Relaxed structures: Ge3SiO8

In Ge3SiO8, one Ge atom in 9 (site 1 of 2) was replaced by Al or Bi. All runs used one cell of 36 atoms, in which the atoms and the lattice relaxed.

Ge3SiO8 (C2/m), relaxed in PBEsol (GPAW):
{"group": "C2/m", "cell": {"a": 8.739, "b": 5.69, "c": 4.385, "beta": 90.13}, "sites": [["Ge", "2a", 0, 0, 0], ["Ge", "4f", 0.25, 0.25, 0.5], ["O", "4i", 0.1486, 0, 0.3138], ["O", "4i", 0.1518, 0.5, 0.2928], ["O", "8j", 0.0952, 0.262, 0.811], ["Si", "2b", 0, 0.5, 0]]}

Al substituting for Ge (site 1 of 2) in Ge3SiO8 (C2/m), 1 in 9, relaxed in PBEsol (GPAW):
36
Lattice="-4.3544 2.8399 -4.3704 4.3863 2.8442 -4.3994 0.0118 -5.6792 -4.3817" pbc="T T T"
O -1.267 0.003 -10.136
O 0.857 -1.498 -9.594
O 0.862 1.48 -9.604
Ge 0.045 -0.018 -8.771
Si 0.057 2.832 -8.741
O -0.815 -1.489 -7.928
O 3.561 -1.337 -7.949
O -0.808 1.475 -7.939
O -0.806 4.186 -7.933
O 1.352 -2.832 -7.485
O -3.033 -0.002 -7.482
O 1.345 2.843 -7.496
O -3.055 -2.852 -7.392
O 1.332 0.012 -7.39
Ge -2.174 -1.45 -6.578
Ge 2.214 -1.404 -6.575
Ge -2.17 1.409 -6.576
Ge 2.218 1.455 -6.573
O -1.289 -0.007 -5.761
O 3.099 2.857 -5.76
O -1.301 -2.838 -5.656
O 3.077 0.007 -5.669
O -1.309 2.836 -5.666
O 0.849 -4.181 -5.219
O 0.851 -1.47 -5.213
O -3.517 1.342 -5.203
O 0.858 1.494 -5.223
Si -0.013 -2.827 -4.41
Ge -0.001 0.023 -4.38
Si 0.016 2.842 -4.385
O -0.813 1.503 -3.557
O -0.818 -1.475 -3.548
O 1.311 0.002 -3.016
Al -2.177 1.42 -2.185
Ge 2.193 1.422 -2.2
Ge 0 0 0

Bi substituting for Ge (site 1 of 2) in Ge3SiO8 (C2/m), 1 in 9, spin-polarized, relaxed in PBEsol (GPAW):
36
Lattice="-4.4085 2.9 -4.423 4.4602 2.9007 -4.4741 0.0252 -5.7977 -4.4466" pbc="T T T"
O -1.275 -0.01 -10.293
O 0.835 1.488 -9.753
O 0.764 -1.508 -9.627
Si 0.035 2.859 -8.906
Ge -0.036 0.005 -8.829
O 3.583 -1.359 -8.155
O -0.859 1.509 -8.058
O -0.85 -1.511 -8
O -0.735 4.248 -8.006
O 1.346 2.682 -7.674
O 1.41 -2.909 -7.617
O -3.151 -2.678 -7.525
O -3.069 0.05 -7.545
O 1.361 -0.047 -7.516
Ge 2.274 -1.479 -6.718
Ge 2.284 1.354 -6.72
Ge -2.207 -1.351 -6.624
Ge -2.197 1.482 -6.626
O -1.284 0.05 -5.828
O 3.146 -0.047 -5.798
O 3.228 2.681 -5.819
O -1.269 -2.679 -5.669
O -1.333 2.912 -5.726
O 0.812 -4.245 -5.338
O 0.936 -1.506 -5.286
O 0.927 1.514 -5.344
O -3.506 1.362 -5.189
Ge 0.113 -0.002 -4.515
Si 0.042 -2.856 -4.438
Si 0.026 2.9 -4.449
O -0.687 1.511 -3.717
O -0.758 -1.485 -3.591
O 1.351 0.013 -3.05
Bi -2.204 1.45 -2.211
Ge 2.23 1.45 -2.237
Ge 0 0 0
